Monoclinic Be2PdZnAl2 from first principles

Be2PdZnAl2 was derived from Be2CuZnAl2 (Pm; itself made from Al2Cu by substitution) by replacing Cu by Pd.

How was it computed?
PBE: plane-wave DFT (VASP), gave the structure
PET-OMat-S: machine-learned potential, relaxed for itself

Computing times, on virtual CPUs of a shared server
Method | k-points | One run
PBE (VASP) | 6×6×5 | not given
r2SCAN (GPAW) | 6×6×5 | 7.3 min on 8 CPUs
PET-OMat-S | n/a | under 1 s on 1 CPU
One run is the wall time to compute the 12-atom cell from scratch, at fixed geometry with those k-points, plus any analysis of its bands, orbitals and charges, which differs between methods.

A machine-learned potential finds that this structure, once disturbed, distorts and gains at least 162 meV per atom. The density of states is a broadened average over interpolated bands, and can be 20% or more from the value at the Fermi level itself.

Where are the atoms?
data_Be2PdZnAl2
_symmetry_space_group_name_H-M 'Pm'
_symmetry_Int_Tables_number 6
_cell_length_a 5.702
_cell_length_b 5.22
_cell_length_c 6.454
_cell_angle_alpha 90
_cell_angle_beta 114.77
_cell_angle_gamma 90
loop_
_atom_site_label
_atom_site_fract_x
_atom_site_fract_y
_atom_site_fract_z
Be1 0.4037 0.5 0.0498
Be2 0.8467 0.5 0.2662
Be3 0.6562 0.5 0.8626
Be4 0.7288 0 0.1385
Al1 0.2881 0 0.8866
Al2 0.144 0 0.4465
Al3 0.0374 0.5 0.6905
Al4 0.6794 0 0.7554
Pd1 0.0441 0.2532 0.0676
Zn1 0.5638 0.2504 0.3844

What is known of its stability?
At 0 K, PET-OMat-S finds it unstable, with imaginary vibration at the zone centre (down to 135i cm⁻¹).

What does the calculation predict?
Property | Method and value
Formation energy (eV/atom) | PBE gives −0.015, PET-OMat-S gives −0.025
Volume per atom (Å³) | PBE gives 14.54, PET-OMat-S gives 14.50
Density of states within 0.4 eV of E_F (states/eV per atom) | PBE gives 0.31

It has no band gap in PBE.